Relaxed structures: CsSrBiBr6

One point defect at a time was put into CsSrBiBr6: Br vacancy; Bi-on-Br antisite. The perfect cell has 27 atoms. Its lattice was held, and the atoms relaxed.

CsSrBiBr6 (P312), relaxed in HSE06 (our DFT code):
{"group": "P312", "cell": {"a": 7.759, "c": 7.937}, "sites": [["Bi", "1f", "2/3", "1/3", 0.5], ["Br", "6l", 0.3817, 0.0179, 0.7108], ["Cs", "1a", 0, 0, 0], ["Sr", "1d", "1/3", "2/3", 0.5]]}

CsSrBiBr6 (P312), relaxed in r2SCAN+D4 (our DFT code):
{"group": "P312", "cell": {"a": 7.728, "c": 7.612}, "sites": [["Bi", "1f", "2/3", "1/3", 0.5], ["Br", "6l", 0.3846, 0.0165, 0.7224], ["Cs", "1a", 0, 0, 0], ["Sr", "1d", "1/3", "2/3", 0.5]]}

CsSrBiBr6 (P312), relaxed in LDA (SIESTA) (doubtful: it relaxed to a cell whose proportions differ from the given one's by over 8%):
{"group": "P312", "cell": {"a": 7.651, "c": 6.919}, "sites": [["Bi", "1f", "2/3", "1/3", 0.5], ["Br", "6l", 0.3982, 0.012, 0.7502], ["Cs", "1a", 0, 0, 0], ["Sr", "1d", "1/3", "2/3", 0.5]]}

A neutral Br vacancy in CsSrBiBr6 (P312), 27-atom cell, spin-polarized, relaxed in HSE06 (our DFT code):
26
Lattice="3.8794 -6.7194 -7.9371 -7.7589 0 -7.9371 3.8794 6.7194 -7.9371" pbc="T T T"
Br -1.476 -2.578 -18.144
Br -1.617 2.487 -18.052
Cs -0.041 -0.211 -15.828
Br 1.779 -2.673 -14.118
Br 1.708 2.286 -13.783
Br -2.638 4.233 -13.556
Br -2.504 -4.268 -13.51
Br 5.14 0.154 -13.429
Br -2.673 0.164 -13.331
Sr 0.097 4.245 -12.25
Sr 3.802 -2.271 -12.037
Bi -0.132 -4.463 -11.881
Bi 3.943 2.223 -11.896
Sr -3.903 -2.198 -11.807
Bi -3.867 2.298 -11.795
Br 2.258 -4.271 -10.29
Br 2.777 0.108 -10.35
Br 2.442 4.18 -10.347
Br -1.533 2.833 -10.147
Br -1.465 -2.706 -10.047
Br -4.671 0.18 -10.031
Cs 3.91 -6.638 -8.041
Cs -0.194 0.164 -7.954
Br -3.076 0.082 -5.666
Br 1.318 -2.451 -5.545
Br 1.607 2.267 -5.523

A neutral Br vacancy in CsSrBiBr6 (P312), 27-atom cell, spin-polarized, relaxed in PBEsol (our DFT code):
26
Lattice="3.8233 -6.6222 -7.7637 -7.6466 0 -7.7637 3.8233 6.6222 -7.7637" pbc="T T T"
Br -1.516 -2.569 -17.67
Br -1.572 2.469 -17.623
Cs -0.007 -0.195 -15.524
Br 1.684 -2.694 -13.806
Br 1.644 2.269 -13.491
Br -2.482 -4.208 -13.274
Br -2.631 4.24 -13.25
Br 5.069 0.129 -13.179
Br -2.563 0.176 -13.037
Sr 0.084 4.253 -11.973
Sr 3.744 -2.252 -11.786
Bi -0.123 -4.433 -11.652
Sr -3.831 -2.161 -11.562
Bi 3.881 2.198 -11.638
Bi -3.804 2.273 -11.508
Br 2.736 0.082 -10.092
Br 2.398 4.134 -10.078
Br 2.235 -4.219 -10.039
Br -1.514 2.874 -9.852
Br -1.467 -2.731 -9.78
Br -4.519 0.152 -9.727
Cs -0.184 0.135 -7.847
Br -3.018 0.088 -5.672
Br 1.295 -2.38 -5.455
Br 1.555 2.188 -5.409
Cs 0.057 0.079 -0.131

A neutral Br vacancy in CsSrBiBr6 (P312), 27-atom cell, spin-polarized, relaxed in r2SCAN (our DFT code):
26
Lattice="3.863 -6.6908 -7.874 -7.7259 0 -7.874 3.863 6.6908 -7.874" pbc="T T T"
Br -1.524 -2.61 -17.941
Br -1.609 2.513 -17.875
Cs 0.016 -0.187 -15.792
Br 1.738 -2.691 -14.02
Br 1.68 2.268 -13.68
Br -2.504 -4.247 -13.449
Br -2.666 4.263 -13.444
Br 5.159 0.144 -13.32
Br -2.568 0.183 -13.204
Sr 0.083 4.26 -12.161
Sr 3.782 -2.276 -11.957
Bi -0.146 -4.476 -11.786
Bi 3.924 2.219 -11.8
Sr -3.877 -2.176 -11.732
Bi -3.846 2.29 -11.679
Br 2.755 0.094 -10.255
Br 2.244 -4.261 -10.189
Br 2.419 4.173 -10.242
Br -1.539 2.897 -10.015
Br -1.5 -2.758 -9.911
Br -4.57 0.162 -9.885
Cs -0.21 0.156 -7.949
Br -3.052 0.089 -5.692
Br 1.294 -2.401 -5.517
Br 1.582 2.193 -5.471
Cs 0.059 0.072 -0.135

A neutral Br vacancy in CsSrBiBr6 (P312), 27-atom cell, spin-polarized, relaxed in r2SCAN+D4 (our DFT code):
26
Lattice="3.864 -6.6926 -7.6123 -7.728 0 -7.6123 3.864 6.6926 -7.6123" pbc="T T T"
Br -1.571 -2.742 -17.243
Br -1.648 2.694 -17.181
Cs 0.126 -0.112 -15.537
Br 1.596 -2.544 -13.471
Br 1.671 2.163 -13.224
Br -2.705 4.295 -13.068
Br -2.549 -4.419 -12.963
Br -2.518 0.202 -12.86
Br 5.238 0.153 -12.853
Sr 0.067 4.242 -11.844
Sr 3.793 -2.261 -11.555
Sr -3.857 -2.171 -11.437
Bi 3.938 2.228 -11.375
Bi -0.162 -4.508 -11.327
Bi -3.848 2.276 -11.318
Br 2.327 4.103 -9.84
Br 2.176 -4.098 -9.703
Br 2.938 0.096 -9.747
Br -1.575 2.972 -9.656
Br -1.613 -2.855 -9.483
Br -4.444 0.133 -9.515
Cs -0.193 0.107 -7.829
Br -2.926 0.107 -5.47
Br 1.261 -2.38 -5.388
Br 1.532 2.156 -5.321
Cs 0.067 0.058 -0.285

A neutral Bi-on-Br antisite in CsSrBiBr6 (P312), 27-atom cell, spin-polarized, relaxed in HSE06 (our DFT code):
27
Lattice="3.8794 -6.7194 -7.9371 -7.7589 0 -7.9371 3.8794 6.7194 -7.9371" pbc="T T T"
Br -1.379 -2.503 -18.298
Br -1.747 2.535 -17.955
Bi 3.272 0.217 -17.6
Cs -0.313 -0.18 -15.748
Br 1.72 -2.529 -14.125
Br 1.698 2.335 -13.833
Br -2.607 4.042 -13.742
Br 5.134 0.264 -13.507
Br -2.931 0.005 -13.441
Br -2.606 -4.631 -13.133
Sr 0.039 4.274 -12.296
Sr 3.846 -2.172 -12.145
Bi -3.9 2.238 -11.888
Bi 3.892 2.281 -11.913
Bi -0.022 -4.49 -11.834
Sr -3.912 -2.288 -11.699
Br 2.77 0.128 -10.394
Br 2.385 4.222 -10.381
Br 2.424 -4.166 -10.315
Br -1.518 2.632 -10.301
Br -1.356 -2.604 -10.07
Br -4.715 0.182 -10.054
Cs -7.695 0.063 -8.034
Cs -0.114 0.137 -7.96
Br -3.034 0.112 -5.691
Br 1.564 2.32 -5.614
Br 1.345 -2.423 -5.513

A neutral Bi-on-Br antisite in CsSrBiBr6 (P312), 27-atom cell, spin-polarized, relaxed in PBEsol (our DFT code):
27
Lattice="3.8233 -6.6222 -7.7637 -7.6466 0 -7.7637 3.8233 6.6222 -7.7637" pbc="T T T"
Br -1.45 -2.507 -17.865
Br -1.757 2.639 -17.508
Bi 3.544 0.046 -17.043
Cs -0.225 -0.072 -15.586
Br 1.473 -2.455 -13.704
Br 1.627 2.313 -13.552
Br -2.631 4.007 -13.52
Br 5.038 0.272 -13.307
Br -2.738 0.011 -13.149
Br -2.656 -4.826 -12.668
Sr -0.017 4.297 -12.092
Sr 3.76 -2.129 -11.938
Bi 3.829 2.3 -11.676
Bi -3.852 2.201 -11.638
Bi -0.028 -4.525 -11.507
Sr -3.8 -2.284 -11.499
Br 2.298 4.23 -10.171
Br 2.799 0.135 -10.128
Br 2.394 -4.032 -10.018
Br -1.545 2.768 -10.013
Br -4.53 0.128 -9.791
Br -1.42 -2.74 -9.697
Cs -7.53 0.094 -7.913
Cs -0.118 0.106 -7.925
Br -2.939 0.15 -5.675
Br 1.359 -2.336 -5.461
Br 1.468 2.21 -5.506

A neutral Bi-on-Br antisite in CsSrBiBr6 (P312), 27-atom cell, spin-polarized, relaxed in r2SCAN (our DFT code):
27
Lattice="3.863 -6.6908 -7.874 -7.7259 0 -7.874 3.863 6.6908 -7.874" pbc="T T T"
Br -1.388 -2.484 -18.137
Br -1.757 2.566 -17.766
Bi 3.32 0.166 -17.385
Cs -0.297 -0.123 -15.675
Br 1.688 -2.527 -14.044
Br 1.684 2.339 -13.755
Br -2.609 4.04 -13.665
Br 5.142 0.263 -13.413
Br -2.887 -0.002 -13.346
Br -2.634 -4.685 -12.996
Sr 0.027 4.29 -12.211
Sr 3.825 -2.163 -12.071
Bi -3.881 2.228 -11.79
Bi 3.872 2.283 -11.824
Bi -0.032 -4.499 -11.721
Sr -3.89 -2.284 -11.611
Br 2.743 0.122 -10.308
Br 2.364 4.218 -10.281
Br 2.423 -4.132 -10.209
Br -1.5 2.637 -10.201
Br -1.376 -2.629 -9.929
Br -4.661 0.172 -9.936
Cs -7.663 0.048 -7.999
Cs -0.114 0.128 -7.926
Br -2.998 0.129 -5.691
Br 1.538 2.279 -5.58
Br 1.337 -2.38 -5.493

A neutral Bi-on-Br antisite in CsSrBiBr6 (P312), 27-atom cell, spin-polarized, relaxed in r2SCAN+D4 (our DFT code):
27
Lattice="3.864 -6.6926 -7.6123 -7.728 0 -7.6123 3.864 6.6926 -7.6123" pbc="T T T"
Br -1.433 -2.581 -17.453
Br -1.793 2.668 -17.092
Bi 3.416 0.124 -16.697
Cs -0.268 -0.08 -15.251
Br 1.662 -2.507 -13.617
Br 1.681 2.332 -13.344
Br -2.623 4.042 -13.284
Br -2.906 -0.013 -13
Br 5.17 0.274 -12.993
Br -2.681 -4.797 -12.491
Sr 0.016 4.313 -11.85
Sr 3.833 -2.159 -11.689
Bi -3.874 2.213 -11.418
Bi 3.87 2.297 -11.419
Bi -0.051 -4.514 -11.291
Sr -3.885 -2.296 -11.259
Br 2.812 0.122 -9.887
Br 2.321 4.192 -9.881
Br 2.391 -4.051 -9.79
Br -1.511 2.685 -9.833
Br -1.429 -2.676 -9.512
Br -4.547 0.147 -9.536
Cs -7.625 0.066 -7.805
Cs -0.124 0.121 -7.712
Br -3.01 0.153 -5.564
Br 1.538 2.29 -5.461
Br 1.322 -2.366 -5.362
